Relaxed structures from a DFT study of interstitial Co in Si (Fd-3m)

They can include metastable forms and reference structures, such as a clean host or a free molecule. Learned potentials proposed many of the starting structures, and made any amorphous part.

A periodic cell (CoSi54, charge +3, net moment 4 μB), relaxed in r2SCAN with forces of up to 0.13 eV/Å left:
55
Lattice="8.1665 -8.1665 0 8.1665 0 8.1665 0 -8.1665 8.1665" pbc="T T T"
Si 7.478 -6.127 2.048
Si 4.763 -3.411 2.048
Si 1.993 -0.725 2.013
Si 8.843 -10.213 3.429
Si 6.122 -7.482 3.397
Si 3.407 -4.768 3.396
Si 7.476 -8.84 4.764
Si 4.764 -6.125 4.764
Si 10.18 -6.123 4.769
Si 2.052 -3.414 4.765
Si 7.478 -3.41 4.773
Si 4.763 -0.709 4.767
Si 8.848 -12.916 6.135
Si 6.139 -10.208 6.135
Si 11.554 -10.21 6.136
Si 3.407 -7.481 6.115
Si 8.848 -7.504 6.136
Si 6.12 -4.769 6.119
Si 7.494 -11.562 7.491
Si 10.202 -8.856 7.496
Si 4.763 -8.839 7.478
Si 2.051 -6.125 7.479
Si 7.48 -6.125 7.479
Si 12.929 -6.125 7.509
Si 4.766 -3.41 7.482
Si 10.165 -3.373 7.525
Si 7.509 -0.715 7.522
Si 8.851 -15.623 8.838
Si 6.143 -12.914 8.841
Si 11.556 -12.918 8.842
Si 3.434 -10.204 8.84
Si 8.847 -10.211 8.846
Si 14.267 -10.213 8.845
Si 6.138 -7.5 8.841
Si 11.556 -7.501 8.842
Si 8.841 -4.791 8.845
Si 10.206 -11.562 10.204
Si 7.495 -8.852 10.202
Si 12.932 -8.842 10.215
Si 4.762 -6.129 10.181
Si 10.216 -6.126 10.213
Si 7.518 -3.373 10.186
Si 11.551 -15.677 11.524
Si 14.311 -12.913 11.54
Si 8.852 -12.913 11.554
Si 6.143 -10.205 11.553
Si 11.555 -10.207 11.554
Si 8.847 -7.5 11.551
Co 12.915 -14.293 12.938
Si 12.924 -11.544 12.937
Si 10.215 -8.839 12.935
Si 7.514 -6.13 12.935
Si 14.327 -15.676 14.314
Si 11.546 -12.891 14.321
Si 8.849 -10.202 14.265

A periodic cell (CoSi54, charge +3, net moment 2 μB), relaxed in r2SCAN:
55
Lattice="8.1665 -8.1665 0 8.1665 0 8.1665 0 -8.1665 8.1665" pbc="T T T"
Si 7.48 -6.127 2.049
Si 4.763 -3.407 2.05
Si 2.02 -0.701 2.039
Si 8.847 -10.21 3.414
Si 6.121 -7.484 3.389
Si 3.406 -4.768 3.388
Si 7.479 -8.842 4.769
Si 4.764 -6.125 4.769
Si 10.187 -6.115 4.774
Si 2.049 -3.411 4.77
Si 7.482 -3.407 4.772
Si 4.773 -0.701 4.775
Si 8.848 -12.92 6.125
Si 6.134 -10.209 6.123
Si 11.557 -10.21 6.124
Si 3.407 -7.485 6.109
Si 8.845 -7.498 6.124
Si 6.122 -4.767 6.11
Si 7.493 -11.562 7.495
Si 10.2 -8.855 7.495
Si 4.764 -8.843 7.487
Si 2.049 -6.127 7.485
Si 7.479 -6.125 7.486
Si 12.93 -6.125 7.5
Si 4.764 -3.409 7.486
Si 10.174 -3.37 7.54
Si 7.517 -0.712 7.539
Si 8.855 -15.634 8.839
Si 6.134 -12.921 8.827
Si 11.559 -12.922 8.836
Si 3.42 -10.2 8.84
Si 8.847 -10.21 8.84
Si 14.272 -10.217 8.839
Si 6.134 -7.496 8.838
Si 11.559 -7.497 8.828
Si 8.838 -4.784 8.84
Si 10.205 -11.566 10.207
Si 7.491 -8.852 10.207
Si 12.931 -8.843 10.216
Si 4.763 -6.125 10.194
Si 10.213 -6.125 10.215
Si 7.507 -3.382 10.203
Si 11.552 -15.67 11.538
Si 8.845 -12.919 11.542
Si 14.309 -12.915 11.537
Si 6.137 -10.21 11.543
Si 11.557 -10.207 11.545
Si 8.849 -7.499 11.543
Si 12.92 -11.552 12.94
Si 10.212 -8.844 12.939
Si 7.508 -6.135 12.941
Co 12.925 -14.283 12.973
Si 14.337 -15.698 14.307
Si 11.521 -12.884 14.308
Si 8.846 -10.208 14.262

A periodic cell (CoSi54, charge +1, net moment 2 μB), relaxed in r2SCAN:
55
Lattice="8.1665 -8.1665 0 8.1665 0 8.1665 0 -8.1665 8.1665" pbc="T T T"
Si 7.485 -6.128 2.046
Si 4.763 -3.404 2.044
Si 2.014 -0.706 2.01
Si 8.847 -10.208 3.421
Si 6.12 -7.485 3.406
Si 3.406 -4.767 3.406
Si 7.481 -8.844 4.757
Si 4.764 -6.125 4.76
Si 10.196 -6.125 4.764
Si 2.044 -3.409 4.757
Si 7.483 -3.405 4.763
Si 4.765 -0.691 4.764
Si 8.846 -12.919 6.138
Si 6.135 -10.209 6.136
Si 11.555 -10.211 6.136
Si 3.405 -7.486 6.123
Si 8.845 -7.5 6.138
Si 6.121 -4.765 6.124
Si 7.488 -11.565 7.489
Si 10.204 -8.853 7.49
Si 4.762 -8.845 7.478
Si 2.046 -6.128 7.475
Si 7.481 -6.124 7.476
Si 12.929 -6.125 7.507
Si 4.765 -3.405 7.478
Si 10.186 -3.381 7.506
Si 7.507 -0.703 7.506
Si 8.845 -15.636 8.846
Si 11.558 -12.921 8.846
Si 3.418 -10.209 8.849
Si 14.275 -10.208 8.848
Si 6.134 -7.497 8.847
Si 8.848 -4.782 8.845
Si 6.138 -12.92 8.856
Si 8.846 -10.21 8.851
Si 11.554 -7.499 8.857
Si 10.205 -11.566 10.199
Si 7.489 -8.852 10.198
Si 12.93 -8.847 10.21
Si 4.763 -6.125 10.189
Si 10.208 -6.123 10.211
Si 7.515 -3.376 10.175
Si 11.538 -15.683 11.541
Si 14.324 -12.899 11.536
Si 8.849 -12.919 11.563
Si 6.135 -10.205 11.563
Si 11.558 -10.212 11.563
Si 8.843 -7.498 11.561
Co 12.946 -14.282 12.89
Si 12.928 -11.562 12.93
Si 10.209 -8.846 12.929
Si 7.497 -6.127 12.93
Si 14.315 -15.677 14.329
Si 11.543 -12.908 14.329
Si 8.846 -10.209 14.283

A periodic cell (CoSi54, charge -1), relaxed in r2SCAN with forces of up to 0.15 eV/Å left:
55
Lattice="8.1665 -8.1665 0 8.1665 0 8.1665 0 -8.1665 8.1665" pbc="T T T"
Si 7.489 -6.119 2.038
Si 4.769 -3.4 2.036
Si 2.032 -0.688 2.031
Si 8.843 -10.21 3.406
Si 6.128 -7.49 3.404
Si 3.4 -4.76 3.404
Si 4.773 -0.64 4.747
Si 7.486 -8.849 4.771
Si 4.764 -6.126 4.759
Si 10.252 -6.113 4.753
Si 2.042 -3.4 4.77
Si 7.488 -3.403 4.754
Si 8.834 -12.942 6.122
Si 6.112 -10.232 6.118
Si 11.586 -10.188 6.117
Si 3.401 -7.49 6.13
Si 8.868 -7.472 6.116
Si 6.128 -4.765 6.129
Si 12.927 -6.114 7.445
Si 7.484 -11.575 7.48
Si 4.769 -8.851 7.481
Si 10.217 -8.839 7.477
Si 2.043 -6.122 7.485
Si 7.488 -6.132 7.484
Si 4.759 -3.404 7.482
Si 10.189 -3.388 7.494
Si 7.48 -0.679 7.482
Si 8.842 -15.651 8.849
Si 6.116 -12.94 8.836
Si 8.852 -10.209 8.836
Si 14.285 -10.207 8.849
Si 11.584 -7.474 8.834
Si 11.578 -12.94 8.863
Si 3.404 -10.208 8.852
Si 6.121 -7.486 8.862
Si 8.842 -4.766 8.854
Si 10.208 -11.57 10.196
Si 7.493 -8.852 10.196
Si 12.923 -8.852 10.206
Si 4.765 -6.131 10.235
Si 10.209 -6.13 10.201
Si 7.483 -3.399 10.2
Si 11.549 -15.674 11.557
Si 8.866 -12.934 11.578
Si 14.311 -12.931 11.565
Si 6.125 -10.193 11.574
Si 11.578 -10.236 11.579
Si 8.842 -7.491 11.573
Co 12.899 -14.268 12.93
Si 12.923 -11.622 12.926
Si 10.214 -8.856 12.922
Si 7.463 -6.136 12.917
Si 14.305 -15.66 14.324
Si 11.534 -12.906 14.349
Si 8.838 -10.202 14.287

A periodic cell (CoSi54, charge -1, net moment 2 μB), relaxed in r2SCAN:
55
Lattice="8.1665 -8.1665 0 8.1665 0 8.1665 0 -8.1665 8.1665" pbc="T T T"
Si 7.492 -6.127 2.031
Si 4.763 -3.397 2.029
Si 2.03 -0.69 2.026
Si 8.846 -10.21 3.413
Si 6.125 -7.489 3.399
Si 3.403 -4.764 3.399
Si 7.487 -8.85 4.765
Si 4.764 -6.126 4.754
Si 10.231 -6.112 4.761
Si 2.041 -3.402 4.763
Si 7.495 -3.4 4.754
Si 4.778 -0.674 4.76
Si 8.842 -12.94 6.128
Si 6.121 -10.221 6.133
Si 11.573 -10.2 6.132
Si 3.401 -7.492 6.123
Si 8.856 -7.477 6.124
Si 6.129 -4.762 6.122
Si 7.485 -11.578 7.487
Si 4.765 -8.848 7.482
Si 10.213 -8.838 7.484
Si 2.044 -6.128 7.479
Si 7.487 -6.126 7.478
Si 12.93 -6.121 7.453
Si 4.764 -3.405 7.481
Si 10.181 -3.376 7.493
Si 7.504 -0.701 7.489
Si 8.847 -15.651 8.847
Si 6.117 -12.944 8.847
Si 3.4 -10.205 8.849
Si 8.851 -10.209 8.846
Si 14.292 -10.213 8.849
Si 11.58 -7.474 8.845
Si 11.57 -12.938 8.854
Si 6.126 -7.483 8.853
Si 8.844 -4.768 8.85
Si 10.205 -11.571 10.2
Si 12.93 -8.855 10.196
Si 7.494 -8.847 10.199
Si 4.764 -6.128 10.211
Si 10.207 -6.124 10.195
Si 7.491 -3.398 10.197
Si 11.551 -15.669 11.562
Si 8.857 -12.938 11.573
Si 14.305 -12.925 11.567
Si 6.132 -10.205 11.568
Si 11.563 -10.214 11.571
Si 8.843 -7.481 11.571
Co 12.905 -14.275 12.925
Si 12.911 -11.579 12.932
Si 10.201 -8.851 12.921
Si 7.474 -6.137 12.928
Si 14.305 -15.667 14.33
Si 11.543 -12.909 14.343
Si 8.844 -10.206 14.299

A periodic cell (CoSi54, net moment 1 μB), relaxed in r2SCAN with forces of up to 0.17 eV/Å left:
55
Lattice="8.1665 -8.1665 0 8.1665 0 8.1665 0 -8.1665 8.1665" pbc="T T T"
Si 7.489 -6.127 2.047
Si 4.762 -3.396 2.047
Si 2.031 -0.69 2.023
Si 8.847 -10.209 3.404
Si 6.127 -7.492 3.41
Si 3.398 -4.76 3.41
Si 7.488 -8.853 4.766
Si 4.763 -6.126 4.757
Si 10.232 -6.118 4.766
Si 2.038 -3.4 4.767
Si 7.484 -3.402 4.755
Si 4.774 -0.651 4.766
Si 8.83 -12.932 6.126
Si 6.124 -10.229 6.125
Si 11.568 -10.188 6.124
Si 3.402 -7.489 6.123
Si 8.862 -7.489 6.125
Si 6.123 -4.763 6.122
Si 7.483 -11.574 7.493
Si 4.767 -8.849 7.474
Si 10.212 -8.842 7.494
Si 2.042 -6.123 7.474
Si 7.483 -6.13 7.473
Si 12.931 -6.123 7.491
Si 4.758 -3.402 7.473
Si 10.195 -3.391 7.494
Si 7.498 -0.692 7.494
Si 8.846 -15.641 8.845
Si 11.569 -12.932 8.846
Si 3.413 -10.208 8.844
Si 8.847 -10.209 8.846
Si 14.28 -10.209 8.841
Si 6.122 -7.486 8.847
Si 8.847 -4.779 8.842
Si 6.123 -12.931 8.859
Si 11.572 -7.485 8.86
Si 10.207 -11.572 10.193
Si 12.931 -8.857 10.214
Si 7.486 -8.847 10.192
Si 4.764 -6.123 10.21
Si 10.203 -6.125 10.214
Si 7.499 -3.392 10.184
Si 11.553 -15.665 11.547
Si 14.309 -12.915 11.54
Si 8.862 -12.93 11.569
Si 6.127 -10.189 11.568
Si 11.566 -10.23 11.57
Si 8.828 -7.488 11.57
Co 12.945 -14.282 12.884
Si 12.922 -11.601 12.934
Si 10.208 -8.849 12.922
Si 7.457 -6.13 12.932
Si 14.301 -15.661 14.347
Si 11.556 -12.925 14.346
Si 8.846 -10.21 14.283

A periodic cell (CoSi54, net moment 3 μB), relaxed in r2SCAN:
55
Lattice="8.1665 -8.1665 0 8.1665 0 8.1665 0 -8.1665 8.1665" pbc="T T T"
Si 7.488 -6.129 2.035
Si 4.761 -3.399 2.036
Si 2.022 -0.701 2.01
Si 8.847 -10.208 3.417
Si 6.122 -7.487 3.401
Si 3.403 -4.766 3.4
Si 7.484 -8.848 4.76
Si 4.763 -6.126 4.756
Si 10.204 -6.117 4.765
Si 2.042 -3.404 4.76
Si 7.49 -3.399 4.761
Si 4.773 -0.684 4.765
Si 8.845 -12.929 6.135
Si 6.125 -10.21 6.136
Si 11.567 -10.21 6.135
Si 3.401 -7.488 6.123
Si 8.846 -7.49 6.135
Si 6.126 -4.763 6.122
Si 7.484 -11.57 7.488
Si 4.761 -8.845 7.481
Si 10.209 -8.848 7.487
Si 2.044 -6.128 7.481
Si 7.484 -6.122 7.481
Si 12.929 -6.127 7.479
Si 4.766 -3.406 7.481
Si 10.176 -3.365 7.499
Si 7.52 -0.716 7.5
Si 8.846 -15.647 8.845
Si 3.409 -10.208 8.847
Si 14.283 -10.207 8.846
Si 8.85 -4.772 8.844
Si 6.125 -12.931 8.853
Si 11.562 -12.925 8.852
Si 8.846 -10.209 8.85
Si 6.131 -7.493 8.851
Si 11.566 -7.489 8.853
Si 10.202 -11.565 10.205
Si 7.49 -8.853 10.205
Si 12.931 -8.851 10.202
Si 4.763 -6.126 10.193
Si 10.205 -6.123 10.201
Si 7.507 -3.382 10.177
Si 14.322 -12.9 11.547
Si 11.539 -15.682 11.551
Si 8.846 -12.926 11.569
Si 6.131 -10.209 11.57
Si 11.561 -10.209 11.57
Si 8.847 -7.493 11.568
Co 12.942 -14.284 12.889
Si 12.918 -11.566 12.932
Si 10.205 -8.85 12.927
Si 7.49 -6.136 12.931
Si 14.313 -15.676 14.334
Si 11.543 -12.912 14.335
Si 8.848 -10.207 14.296

A periodic cell (CoSi54, charge +2, net moment 3 μB), relaxed in r2SCAN:
55
Lattice="8.1665 -8.1665 0 8.1665 0 8.1665 0 -8.1665 8.1665" pbc="T T T"
Si 7.481 -6.126 2.044
Si 4.763 -3.407 2.044
Si 2.017 -0.704 2.026
Si 8.847 -10.209 3.419
Si 6.121 -7.484 3.395
Si 3.405 -4.768 3.395
Si 7.479 -8.842 4.763
Si 4.764 -6.125 4.763
Si 10.188 -6.12 4.768
Si 2.048 -3.41 4.763
Si 7.482 -3.406 4.766
Si 4.768 -0.699 4.769
Si 8.85 -12.92 6.133
Si 6.135 -10.207 6.132
Si 11.557 -10.212 6.132
Si 3.406 -7.484 6.116
Si 8.842 -7.498 6.133
Si 6.121 -4.767 6.117
Si 7.492 -11.564 7.49
Si 10.201 -8.854 7.49
Si 4.763 -8.842 7.483
Si 2.049 -6.127 7.483
Si 7.479 -6.125 7.483
Si 12.93 -6.125 7.498
Si 4.764 -3.409 7.484
Si 10.18 -3.375 7.524
Si 7.513 -0.709 7.524
Si 8.851 -15.636 8.844
Si 6.134 -12.921 8.837
Si 11.559 -12.922 8.846
Si 3.419 -10.204 8.844
Si 8.846 -10.209 8.845
Si 14.274 -10.214 8.844
Si 6.133 -7.496 8.846
Si 11.559 -7.497 8.838
Si 8.841 -4.782 8.843
Si 10.204 -11.565 10.204
Si 7.491 -8.851 10.204
Si 12.931 -8.844 10.211
Si 4.764 -6.126 10.195
Si 10.212 -6.124 10.21
Si 7.511 -3.379 10.191
Si 11.544 -15.677 11.542
Si 14.316 -12.908 11.541
Si 8.845 -12.92 11.551
Si 6.135 -10.208 11.552
Si 11.559 -10.209 11.553
Si 8.848 -7.497 11.552
Co 12.931 -14.287 12.941
Si 12.925 -11.553 12.935
Si 10.212 -8.844 12.933
Si 7.506 -6.131 12.935
Si 14.329 -15.69 14.314
Si 11.53 -12.894 14.314
Si 8.846 -10.209 14.27

A periodic cell (CoSi54, charge +2, net moment 1 μB), relaxed in r2SCAN:
55
Lattice="8.1665 -8.1665 0 8.1665 0 8.1665 0 -8.1665 8.1665" pbc="T T T"
Si 7.485 -6.127 2.048
Si 4.763 -3.403 2.049
Si 2.017 -0.705 2.025
Si 8.846 -10.21 3.416
Si 6.122 -7.485 3.397
Si 3.406 -4.767 3.397
Si 7.481 -8.843 4.763
Si 4.764 -6.125 4.763
Si 10.196 -6.119 4.77
Si 2.047 -3.408 4.763
Si 7.485 -3.405 4.768
Si 4.769 -0.692 4.771
Si 8.846 -12.919 6.129
Si 6.135 -10.21 6.128
Si 11.557 -10.209 6.129
Si 3.405 -7.485 6.115
Si 8.847 -7.499 6.129
Si 6.123 -4.766 6.116
Si 7.491 -11.564 7.494
Si 10.203 -8.852 7.494
Si 4.762 -8.845 7.481
Si 2.045 -6.127 7.48
Si 7.482 -6.124 7.48
Si 12.93 -6.126 7.509
Si 4.765 -3.406 7.481
Si 10.181 -3.376 7.522
Si 7.512 -0.708 7.522
Si 8.85 -15.636 8.842
Si 6.136 -12.919 8.845
Si 11.558 -12.921 8.837
Si 3.419 -10.205 8.843
Si 8.847 -10.209 8.845
Si 14.273 -10.212 8.842
Si 6.135 -7.498 8.838
Si 11.557 -7.498 8.846
Si 8.844 -4.782 8.841
Si 10.205 -11.566 10.201
Si 7.49 -8.851 10.201
Si 12.931 -8.848 10.215
Si 4.764 -6.126 10.186
Si 10.208 -6.124 10.215
Si 7.509 -3.38 10.19
Si 11.546 -15.676 11.533
Si 14.314 -12.909 11.534
Si 8.849 -12.919 11.553
Si 6.138 -10.206 11.554
Si 11.556 -10.211 11.555
Si 8.845 -7.499 11.554
Co 12.927 -14.289 12.935
Si 12.924 -11.559 12.936
Si 10.21 -8.846 12.935
Si 7.499 -6.131 12.936
Si 14.324 -15.685 14.322
Si 11.536 -12.898 14.323
Si 8.846 -10.209 14.276

A periodic cell (CoSi54, net moment 1 μB), relaxed in r2SCAN with forces of up to 0.27 eV/Å left:
55
Lattice="8.1665 -8.1665 0 8.1665 0 8.1665 0 -8.1665 8.1665" pbc="T T T"
Si 7.51 -6.11 2.015
Si 4.785 -3.382 2.02
Si 2.07 -0.672 2.018
Si 8.874 -10.219 3.377
Si 6.148 -7.479 3.373
Si 3.409 -4.745 3.381
Si 7.514 -8.841 4.721
Si 4.788 -6.109 4.719
Si 10.231 -6.112 4.728
Si 7.508 -3.386 4.729
Si 2.063 -3.392 4.751
Si 4.793 -0.661 4.758
Si 8.885 -12.904 6.146
Si 6.158 -10.203 6.088
Si 11.594 -10.196 6.107
Si 3.423 -7.458 6.089
Si 8.87 -7.478 6.092
Si 6.144 -4.751 6.091
Si 4.771 -8.85 7.421
Si 10.232 -8.831 7.45
Si 7.513 -6.107 7.439
Si 10.269 -3.353 7.408
Si 7.509 -11.539 7.477
Si 2.079 -6.116 7.478
Si 12.94 -6.105 7.479
Si 4.791 -3.392 7.451
Si 7.514 -0.68 7.474
Si 8.92 -4.712 8.743
Si 8.873 -15.644 8.834
Si 6.146 -12.91 8.833
Si 11.614 -12.917 8.83
Si 3.433 -10.189 8.823
Si 8.876 -10.172 8.832
Si 14.317 -10.22 8.83
Si 6.12 -7.492 8.784
Si 11.57 -7.473 8.831
Co 7.578 -6.055 9.971
Si 10.238 -11.553 10.178
Si 7.505 -8.805 10.18
Si 12.953 -8.838 10.173
Si 4.808 -6.12 10.183
Si 10.205 -6.097 10.174
Si 7.519 -3.427 10.174
Si 8.872 -12.912 11.542
Si 11.594 -10.191 11.541
Si 11.604 -15.647 11.556
Si 14.344 -12.947 11.592
Si 6.144 -10.176 11.554
Si 8.847 -7.44 11.593
Si 12.961 -11.559 12.884
Si 10.233 -8.822 12.888
Si 7.515 -6.109 12.981
Si 11.608 -12.926 14.249
Si 8.865 -10.179 14.248
Si 14.305 -15.645 14.314

A periodic cell (CoSi54, charge -1), relaxed in r2SCAN with forces of up to 0.20 eV/Å left:
55
Lattice="8.1665 -8.1665 0 8.1665 0 8.1665 0 -8.1665 8.1665" pbc="T T T"
Si 4.786 -3.417 2.031
Si 2.058 -0.682 2.037
Si 7.503 -6.122 2.06
Si 8.864 -10.21 3.41
Si 6.119 -7.507 3.393
Si 3.42 -4.773 3.405
Si 7.511 -8.832 4.761
Si 4.78 -6.136 4.759
Si 10.208 -6.125 4.76
Si 2.07 -3.402 4.76
Si 7.507 -3.404 4.754
Si 4.764 -0.693 4.765
Si 8.879 -12.955 6.11
Si 6.151 -10.213 6.108
Si 11.57 -10.204 6.143
Si 3.418 -7.486 6.138
Si 6.137 -4.762 6.122
Si 8.877 -7.496 6.158
Si 12.969 -6.123 7.447
Si 7.51 -11.587 7.453
Si 4.785 -8.861 7.472
Si 10.236 -8.856 7.518
Si 2.069 -6.122 7.496
Si 7.498 -6.125 7.478
Si 4.778 -3.403 7.48
Si 10.231 -3.409 7.47
Si 7.498 -0.691 7.493
Si 6.155 -12.941 8.837
Si 3.421 -10.216 8.848
Si 8.796 -10.223 8.848
Si 6.128 -7.483 8.843
Si 11.612 -7.429 8.831
Si 8.865 -4.767 8.843
Si 8.857 -15.648 8.855
Si 11.58 -12.912 8.859
Si 14.298 -10.212 8.861
Co 10.542 -9.155 9.876
Si 10.242 -11.522 10.183
Si 7.469 -8.861 10.188
Si 12.918 -8.858 10.18
Si 4.768 -6.125 10.194
Si 10.236 -6.122 10.185
Si 7.511 -3.401 10.193
Si 14.338 -12.962 11.55
Si 8.904 -7.542 11.535
Si 11.58 -15.65 11.576
Si 8.889 -12.897 11.551
Si 6.129 -10.214 11.579
Si 11.6 -10.218 11.642
Si 12.979 -11.594 12.904
Si 7.541 -6.169 12.896
Si 10.242 -8.866 12.95
Si 14.325 -15.67 14.275
Si 11.592 -12.932 14.27
Si 8.858 -10.209 14.299

A periodic cell (CoSi54, charge -1), relaxed in r2SCAN with forces of up to 0.28 eV/Å left:
55
Lattice="8.1665 -8.1665 0 8.1665 0 8.1665 0 -8.1665 8.1665" pbc="T T T"
Si 4.837 -3.417 2.04
Si 7.53 -6.136 2.063
Co 1.878 -3.151 2.061
Si 2.048 -0.715 2.082
Si 6.108 -7.441 3.428
Si 3.4 -4.753 3.354
Si 8.769 -10.11 3.514
Si 2.024 -3.358 4.682
Si 7.447 -8.773 4.832
Si 4.739 -6.07 4.771
Si 10.248 -6.121 4.8
Si 7.533 -3.403 4.809
Si 4.793 -0.691 4.776
Si 8.9 -12.914 6.106
Si 11.576 -10.235 6.104
Si 6.132 -10.199 6.17
Si 3.424 -7.473 6.152
Si 8.871 -7.46 6.175
Si 6.143 -4.759 6.156
Si 7.528 -11.573 7.48
Si 10.234 -8.871 7.479
Si 4.775 -8.835 7.523
Si 2.058 -6.119 7.502
Si 7.515 -6.097 7.534
Si 12.976 -6.149 7.509
Si 4.785 -3.392 7.5
Si 7.52 -0.687 7.514
Si 10.254 -3.412 7.587
Si 8.891 -15.672 8.884
Si 6.186 -12.949 8.857
Si 11.6 -12.934 8.872
Si 3.474 -10.211 8.916
Si 8.876 -10.217 8.867
Si 14.344 -10.231 8.883
Si 6.151 -7.478 8.882
Si 11.618 -7.54 8.853
Si 8.904 -4.806 8.934
Si 10.239 -11.573 10.232
Si 7.515 -8.856 10.227
Si 12.976 -8.872 10.232
Si 10.255 -6.205 10.211
Si 4.788 -6.124 10.247
Si 7.562 -3.379 10.252
Si 11.583 -15.67 11.596
Si 8.881 -12.935 11.607
Si 14.34 -12.922 11.591
Si 6.167 -10.224 11.604
Si 11.606 -10.222 11.608
Si 8.882 -7.516 11.61
Si 7.523 -6.131 12.944
Si 12.962 -11.585 12.968
Si 10.24 -8.872 12.976
Si 14.332 -15.669 14.308
Si 11.602 -12.935 14.358
Si 8.899 -10.234 14.368

A periodic cell (CoSi54, charge -1, net moment 2 μB), relaxed in r2SCAN with forces of up to 0.18 eV/Å left:
55
Lattice="8.1665 -8.1665 0 8.1665 0 8.1665 0 -8.1665 8.1665" pbc="T T T"
Si 7.505 -6.127 2.047
Si 4.784 -3.408 2.035
Si 2.058 -0.682 2.028
Si 8.862 -10.209 3.401
Si 6.112 -7.503 3.387
Si 3.414 -4.757 3.409
Si 7.498 -8.846 4.749
Si 10.221 -6.122 4.749
Si 4.771 -6.13 4.753
Si 2.059 -3.4 4.758
Si 7.509 -3.395 4.751
Si 4.779 -0.684 4.758
Si 8.873 -12.955 6.109
Si 6.164 -10.212 6.137
Si 11.583 -10.209 6.123
Si 3.414 -7.494 6.128
Si 8.856 -7.48 6.13
Si 6.143 -4.765 6.114
Si 7.519 -11.605 7.468
Si 4.783 -8.855 7.472
Si 10.231 -8.858 7.465
Si 2.064 -6.124 7.48
Si 7.494 -6.116 7.482
Si 12.977 -6.145 7.471
Si 4.785 -3.407 7.473
Si 10.229 -3.408 7.473
Si 7.502 -0.688 7.479
Si 8.863 -15.654 8.844
Si 11.589 -12.925 8.85
Si 3.421 -10.213 8.844
Si 8.796 -10.178 8.829
Si 6.119 -7.473 8.842
Si 11.552 -7.425 8.835
Si 8.85 -4.744 8.846
Si 6.147 -12.94 8.855
Si 14.302 -10.213 8.852
Co 10.566 -9.187 9.897
Si 10.28 -11.531 10.201
Si 12.913 -8.906 10.206
Si 7.464 -8.838 10.183
Si 4.773 -6.117 10.198
Si 10.213 -6.084 10.191
Si 7.496 -3.398 10.199
Si 8.905 -7.534 11.522
Si 11.586 -15.654 11.567
Si 14.334 -12.957 11.565
Si 8.882 -12.903 11.552
Si 6.136 -10.205 11.572
Si 11.632 -10.255 11.695
Si 10.235 -8.858 12.923
Si 7.531 -6.153 12.893
Si 13.015 -11.641 12.966
Si 14.331 -15.665 14.276
Si 11.585 -12.955 14.306
Si 8.868 -10.204 14.294

A periodic cell (CoSi54, net moment 1 μB), relaxed in r2SCAN with forces of up to 0.21 eV/Å left:
55
Lattice="8.1665 -8.1665 0 8.1665 0 8.1665 0 -8.1665 8.1665" pbc="T T T"
Si 7.516 -6.139 2.034
Si 4.779 -3.404 2.021
Si 2.062 -0.684 2.035
Si 8.866 -10.206 3.407
Si 6.148 -7.495 3.397
Si 3.425 -4.764 3.393
Si 4.791 -6.126 4.738
Si 7.502 -3.413 4.738
Si 7.512 -8.842 4.767
Si 10.219 -6.134 4.765
Si 2.066 -3.405 4.753
Si 4.78 -0.69 4.756
Si 8.881 -12.943 6.119
Si 6.17 -10.213 6.141
Si 11.585 -10.211 6.131
Si 3.427 -7.495 6.086
Si 6.132 -4.755 6.113
Si 8.859 -7.482 6.156
Si 7.516 -11.593 7.481
Si 4.777 -8.852 7.46
Si 10.228 -8.856 7.489
Si 2.071 -6.142 7.465
Si 7.487 -6.111 7.475
Si 12.968 -6.138 7.48
Si 4.78 -3.401 7.477
Si 10.229 -3.402 7.462
Si 7.519 -0.696 7.465
Si 8.872 -15.664 8.836
Si 11.588 -12.932 8.838
Si 3.418 -10.207 8.835
Si 14.311 -10.212 8.841
Si 6.112 -7.467 8.829
Si 8.844 -4.741 8.83
Si 6.152 -12.943 8.857
Si 8.826 -10.22 8.863
Si 11.601 -7.459 8.86
Co 10.444 -9.063 10.088
Si 10.239 -11.575 10.195
Si 12.957 -8.863 10.198
Si 7.457 -8.837 10.17
Si 4.768 -6.12 10.201
Si 10.213 -6.09 10.171
Si 7.5 -3.393 10.202
Si 8.855 -7.487 11.531
Si 11.585 -15.656 11.574
Si 14.328 -12.951 11.562
Si 8.871 -12.935 11.562
Si 11.67 -10.296 11.61
Si 6.136 -10.217 11.563
Si 10.237 -8.862 12.868
Si 7.514 -6.14 12.924
Si 12.998 -11.622 12.974
Si 14.318 -15.67 14.287
Si 11.588 -12.959 14.306
Si 8.873 -10.218 14.255
